Relaxed structures: SiO2

In SiO2, one Si atom in 8 (site 1 of 4) was replaced by Al, Ga or Ge. All runs used one cell of 24 atoms, in which the atoms and the lattice relaxed.

Al substituting for Si (site 1 of 4) in SiO2 (P1), 1 in 8, spin-polarized, relaxed in PBEsol (VASP):
24
Lattice="3.0726 -3.5482 -6.1387 -3.4045 3.4141 -6.0765 3.4177 7.0384 0.0645" pbc="T T T"
Si 2.095 6.381 -10.566
O 3.424 5.891 -9.757
Al -1.431 2.067 -9.165
O 2.294 2.72 -8.473
O 0.319 4.484 -8.228
O 5.227 4.662 -8.19
O -0.11 1.851 -8.009
Si 0.928 3.066 -7.672
O 1.19 3.188 -6.082
O 5.963 3.342 -6.003
O 4.385 1.782 -4.611
O -0.587 1.991 -4.541
Si 0.706 2.981 -4.545
O 2.584 -0.141 -4.222
O 1.11 6.951 -4.101
O 0.303 4.411 -3.888
O 4.867 4.239 -3.762
Si 3.15 1.286 -3.68
O 1.937 2.37 -3.681
Si 1.611 8.431 -3.586
Si 0.577 5.777 -3.078
O 0.78 -0.515 -2.147
O 1.711 5.595 -1.914
Si 2.739 6.791 -1.459

Ga substituting for Si (site 1 of 4) in SiO2 (P1), 1 in 8, spin-polarized, relaxed in PBEsol (VASP):
24
Lattice="3.04 -3.5236 -6.1392 -3.3905 3.3927 -6.0917 3.4419 7.039 0.0662" pbc="T T T"
Si 2.023 6.371 -10.572
O 3.404 5.949 -9.812
Ga -1.448 1.994 -9.126
O 2.343 2.726 -8.479
O 0.302 4.4 -8.257
O 5.205 4.738 -8.221
O -0.03 1.747 -7.965
Si 0.962 3.015 -7.683
O 1.239 3.175 -6.097
O 5.809 3.459 -5.982
O 4.374 1.732 -4.62
O -0.594 2.04 -4.571
Si 0.734 2.983 -4.567
O 2.575 -0.187 -4.278
O 1.143 6.985 -4.134
O 0.383 4.429 -3.92
Si 3.131 1.233 -3.694
O 1.927 2.324 -3.689
O 4.686 4.164 -3.675
Si 1.63 8.47 -3.622
Si 0.653 5.793 -3.11
O 0.844 -0.367 -2.004
O 1.818 5.63 -1.973
Si 2.761 6.866 -1.447
